Crystal record: AuNiO2 (P-4m2)

This crystal was built from CuNiO2 (C2; itself made from CuO by substitution) by replacing Cu by Au.

Structure relaxed by PBEsol in the program VASP. Relaxed separately: the machine-learned potential PET-OMat-S.

Computing times, on virtual CPUs of a shared server
Method | k-points | One run
PBEsol (VASP) | 11×11×3 | 1.7 min on 1 CPU
TPSS (VASP) | 11×11×3 | 3 min on 4 CPUs
PET-OMat-S | n/a | under 1 s on 1 CPU
One run is the wall time to compute the 8-atom cell from scratch, at fixed geometry with those k-points, plus any analysis of its bands, orbitals and charges, which differs between methods.

The density of states is a broadened average over interpolated bands, and can be 20% or more from the value at the Fermi level itself. The properties listed below are for a state with no moment on Ni.

The crystal is tetragonal (P-4m2). Its primitive cell in JSON:
{"lattice_angstrom": [[2.0643, -2.0648, 0.0443], [2.0643, 2.0648, 0.0443], [-0.2377, 0.0, 11.0681]], "species": ["O", "O", "O", "O", "Ni", "Ni", "Au", "Au"], "fractional": [[0.5, 0.5, 0.7154], [0.5, 0.5, 0.0], [0.5, 0.5, 0.2846], [0.5, 0.5, 0.5], [0.0, 0.5, 0.6083], [0.5, 0.0, 0.3917], [0.5, 0.0, 0.8581], [0.0, 0.5, 0.1419]]}

Method | Formation energy (eV/atom) | Volume per atom (Å³) | Bulk modulus (GPa) | Density of states at E_F (states/eV per atom)
PBEsol | −0.371 | 11.80 | n/a | 0.64
PET-OMat-S | n/a | 12.95 | 100 | n/a

It has no band gap in PBEsol, and the states at the Fermi level are mainly Ni d, O p and Au d.

At 0 K, PET-OMat-S finds no imaginary vibration in a supercell of 32 atoms.